Relaxed structures: Ti3GeO8

In Ti3GeO8, one O atom in 32 (site 4 of 4) was replaced by P or S. All runs used one cell of 48 atoms, in which the atoms and the lattice relaxed.

Ti3GeO8 (P2), relaxed in r2SCAN:
{"group": "P2", "cell": {"a": 4.501, "b": 5.449, "c": 4.866, "beta": 90.42}, "sites": [["Ge", "1b", 0, 0.1624, 0.5], ["O", "2e", 0.2252, 0.1214, 0.1794], ["O", "2e", 0.2269, 0.8927, 0.6688], ["O", "2e", 0.2616, 0.3834, 0.6663], ["O", "2e", 0.2761, 0.6178, 0.1671], ["Ti", "1a", 0, 0.824, 0], ["Ti", "1c", 0.5, 0.3193, 0], ["Ti", "1d", 0.5, 0.6637, 0.5]]}

Ti3GeO8 (P2), relaxed in r2SCAN+D3(BJ)-ATM:
{"group": "P2", "cell": {"a": 4.494, "b": 5.438, "c": 4.858, "beta": 90.44}, "sites": [["Ge", "1b", 0, 0.1625, 0.5], ["O", "2e", 0.2253, 0.1211, 0.1795], ["O", "2e", 0.2272, 0.893, 0.6689], ["O", "2e", 0.2613, 0.3837, 0.6663], ["O", "2e", 0.2759, 0.6173, 0.1671], ["Ti", "1a", 0, 0.8241, 0], ["Ti", "1c", 0.5, 0.3193, 0], ["Ti", "1d", 0.5, 0.6639, 0.5]]}

P substituting for O (site 4 of 4) in Ti3GeO8 (P2), 1 in 32, relaxed in r2SCAN:
48
Lattice="4.3584 -5.4609 4.9007 -4.6159 -5.6984 -4.9307 4.6424 5.672 -4.9255" pbc="T T T"
Ti 2.123 -2.075 -7.26
O 1.119 -3.527 -6.55
O 1.055 -0.71 -6.426
O -1.209 -2.005 -5.849
O 3.504 0.78 -5.833
O 3.276 3.449 -5.789
O 3.255 -2.119 -5.743
Ti -2.201 -3.491 -5.209
Ti 0.02 -0.938 -4.874
Ti 2.238 1.857 -4.9
Ti 2.171 -3.81 -4.823
O 1.22 -2.161 -4.09
P -3.035 -5.323 -3.984
O 0.845 -4.895 -4.015
O 1.032 0.686 -4.027
O 3.297 -6.172 -3.434
O -1.696 -6.13 -3.418
O -1.178 -3.394 -3.264
O 3.266 -3.422 -3.261
O 3.467 -0.532 -3.339
O 3.352 2.215 -3.299
Ti 2.112 -7.277 -2.658
Ti 2.288 -1.805 -2.502
Ge 4.535 0.973 -2.527
Ge -0.018 -4.514 -2.385
Ge 4.495 -4.494 -2.345
O 0.78 -6.142 -1.751
O 0.961 -9.013 -1.691
O 0.994 -0.654 -1.702
O 5.483 -0.496 -1.671
O 1.136 -3.373 -1.594
O 5.585 -3.244 -1.571
O 3.402 -4.792 -0.894
O 3.547 0.818 -0.947
O 3.212 -2.014 -0.828
O 8.099 0.855 -0.805
Ti -0.212 -6.55 -0.084
Ti -0.049 -1.15 -0.071
Ti 4.421 -0.8 -0.124
Ti 2.14 -3.738 0.055
O 1.046 -7.665 0.76
O 0.908 -4.905 0.836
O 5.592 -1.945 0.798
O 1.114 -2.26 0.871
O 3.306 -6.074 1.654
O 3.244 -3.396 1.675
Ti 2.139 -7.403 2.393
Ge 4.41 -4.596 2.488

P substituting for O (site 4 of 4) in Ti3GeO8 (P2), 1 in 32, relaxed in PBEsol:
48
Lattice="4.3636 -5.4583 4.8955 -4.603 -5.6743 -4.9181 4.6265 5.6545 -4.9176" pbc="T T T"
Ti 2.122 -2.064 -7.242
O 1.126 -3.511 -6.527
O 1.064 -0.702 -6.408
O -1.195 -1.981 -5.846
O 3.492 0.769 -5.813
O 3.26 3.434 -5.779
O 3.251 -2.123 -5.722
Ti -2.178 -3.451 -5.191
Ti 0.027 -0.924 -4.851
Ti 2.224 1.854 -4.904
Ti 2.173 -3.795 -4.815
O 1.216 -2.154 -4.077
P -3.009 -5.308 -4.003
O 0.857 -4.889 -4.016
O 1.029 0.685 -4.023
O 3.32 -6.15 -3.411
O -1.664 -6.104 -3.408
O -1.18 -3.374 -3.273
O 3.251 -3.409 -3.254
O 3.458 -0.537 -3.332
O 3.337 2.221 -3.302
Ti 2.121 -7.268 -2.649
Ti 2.282 -1.812 -2.49
Ge 4.517 0.963 -2.527
Ge -0.024 -4.512 -2.387
Ge 4.487 -4.517 -2.359
O 0.983 -8.977 -1.674
O 0.792 -6.138 -1.738
O 0.994 -0.659 -1.683
O 5.474 -0.508 -1.66
O 1.133 -3.357 -1.585
O 5.586 -3.245 -1.576
O 3.401 -4.787 -0.881
O 3.535 0.811 -0.927
O 3.208 -2.022 -0.82
O 8.095 0.836 -0.778
Ti -0.197 -6.537 -0.08
Ti -0.05 -1.167 -0.068
Ti 4.416 -0.806 -0.118
Ti 2.151 -3.729 0.053
O 1.05 -7.655 0.772
O 0.917 -4.898 0.825
O 5.588 -1.95 0.795
O 1.12 -2.251 0.882
O 3.31 -6.065 1.66
O 3.245 -3.382 1.672
Ti 2.136 -7.394 2.393
Ge 4.41 -4.59 2.497

P substituting for O (site 4 of 4) in Ti3GeO8 (P2), 1 in 32, relaxed in r2SCAN+D3(BJ)-ATM:
48
Lattice="4.3519 -5.4511 4.8934 -4.5983 -5.6763 -4.9199 4.6278 5.653 -4.921" pbc="T T T"
Ti 2.121 -2.067 -7.248
O 1.12 -3.515 -6.54
O 1.057 -0.7 -6.415
O -1.197 -1.995 -5.842
O 3.494 0.774 -5.829
O 3.265 3.437 -5.78
O 3.25 -2.119 -5.731
Ti -2.19 -3.475 -5.198
Ti 0.023 -0.934 -4.859
Ti 2.231 1.851 -4.898
Ti 2.176 -3.8 -4.817
O 1.219 -2.157 -4.082
P -3.015 -5.303 -3.977
O 0.849 -4.885 -4.009
O 1.03 0.684 -4.02
O -1.675 -6.106 -3.409
O 3.303 -6.145 -3.42
O -1.169 -3.379 -3.262
O 3.265 -3.415 -3.255
O 3.459 -0.53 -3.334
O 3.345 2.21 -3.298
Ti 2.115 -7.258 -2.652
Ti 2.285 -1.805 -2.495
Ge 4.521 0.966 -2.528
Ge -0.018 -4.503 -2.384
Ge 4.485 -4.502 -2.348
O 0.967 -8.981 -1.69
O 0.786 -6.125 -1.747
O 0.994 -0.652 -1.699
O 5.473 -0.497 -1.669
O 1.134 -3.362 -1.592
O 5.571 -3.243 -1.574
O 3.394 -4.785 -0.892
O 3.535 0.811 -0.949
O 3.205 -2.017 -0.822
O 8.081 0.845 -0.807
Ti -0.203 -6.529 -0.081
Ti -0.044 -1.147 -0.071
Ti 4.413 -0.799 -0.121
Ti 2.144 -3.729 0.053
O 1.047 -7.648 0.762
O 0.91 -4.894 0.834
O 5.581 -1.948 0.794
O 1.112 -2.255 0.874
O 3.301 -6.056 1.655
O 3.241 -3.385 1.673
Ti 2.132 -7.386 2.393
Ge 4.403 -4.586 2.485

P substituting for O (site 4 of 4) in Ti3GeO8 (P2), 1 in 32, relaxed in HSE06:
48
Lattice="4.3471 -5.4445 4.8856 -4.6078 -5.6874 -4.919 4.6296 5.6582 -4.9061" pbc="T T T"
Ti 2.115 -2.069 -7.24
O 1.122 -3.519 -6.527
O 1.047 -0.721 -6.407
O -1.207 -2.003 -5.831
O 3.494 0.779 -5.805
O 3.269 3.44 -5.776
O 3.247 -2.11 -5.732
Ti -2.192 -3.483 -5.186
Ti 4.413 -0.876 -4.993
Ti 0.019 -0.934 -4.866
Ti 2.23 1.857 -4.884
Ti 2.158 -3.792 -4.812
O 1.215 -2.151 -4.074
P -3.042 -5.316 -3.977
O 0.838 -4.877 -4.009
O 1.03 0.685 -4.015
O 3.281 -6.168 -3.418
O -1.707 -6.121 -3.41
O -1.188 -3.394 -3.258
O 3.246 -3.41 -3.251
O 3.459 -0.541 -3.33
O 3.336 2.208 -3.291
Ti 2.097 -7.263 -2.65
Ti 2.276 -1.797 -2.492
Ge 4.524 0.972 -2.52
Ge -0.02 -4.501 -2.378
Ge 4.477 -4.471 -2.338
O 0.967 -8.996 -1.679
O 0.767 -6.132 -1.75
O 0.988 -0.661 -1.696
O 5.467 -0.497 -1.665
O 1.14 -3.369 -1.588
O 5.574 -3.236 -1.561
O 3.398 -4.777 -0.883
O 3.541 0.816 -0.941
O 3.203 -2 -0.83
O 8.083 0.856 -0.789
Ti -0.057 -1.143 -0.058
Ti 4.408 -0.792 -0.128
Ti 2.131 -3.724 0.057
O 1.045 -7.639 0.752
O 0.905 -4.889 0.825
O 5.579 -1.932 0.795
O 1.113 -2.256 0.869
O 3.298 -6.067 1.648
O 3.23 -3.391 1.672
Ti 2.134 -7.38 2.385
Ge 4.403 -4.585 2.486

S substituting for O (site 4 of 4) in Ti3GeO8 (P2), 1 in 32, relaxed in r2SCAN:
48
Lattice="4.4933 -5.4706 4.8266 -4.6081 -5.6071 -4.874 4.6501 5.5651 -4.8652" pbc="T T T"
O 1.184 -3.483 -6.53
O 1.157 -0.796 -6.279
O 3.566 0.67 -5.795
O -1.234 -2.077 -5.726
O 3.315 -2.12 -5.746
O 3.324 3.341 -5.732
Ti 2.19 -3.748 -4.966
Ti -2.089 -3.592 -5.029
Ti 4.516 -1.002 -4.921
Ti 0.064 -0.923 -4.867
Ti 4.513 4.45 -4.885
Ti 2.346 1.733 -4.824
O 1.029 -4.864 -4.032
O 1.228 -2.134 -4.037
O 1.027 0.658 -3.964
S -3.369 -5.136 -3.776
O 3.362 -6.276 -3.407
O -0.934 -6.228 -3.287
O -1.16 -3.413 -3.27
O 3.285 -3.286 -3.286
O 3.525 -0.573 -3.302
O 3.401 2.089 -3.264
Ti -2.349 -7.307 -2.545
Ti 2.178 -7.315 -2.54
Ge 0.016 -4.624 -2.462
Ti 2.218 -1.773 -2.458
Ge 4.619 0.905 -2.474
Ge 4.441 -4.19 -2.321
O 1.135 -8.978 -1.653
O 5.616 -0.546 -1.668
O 0.979 -6.124 -1.634
O 1.178 -3.421 -1.626
O 5.723 -3.235 -1.551
O 0.975 -0.621 -1.618
O 3.51 -4.808 -0.933
O 3.277 -2.066 -0.852
O 3.6 0.702 -0.897
O 8.129 0.74 -0.863
Ti 4.563 -0.985 -0.071
Ti 2.171 -3.759 0.033
O 1.177 -7.642 0.771
O 0.965 -4.896 0.827
O 1.201 -2.231 0.783
O 5.795 -2.107 0.78
O 3.428 -6.062 1.607
O 3.312 -3.384 1.602
Ti 2.241 -7.311 2.337
Ge 4.499 -4.553 2.447
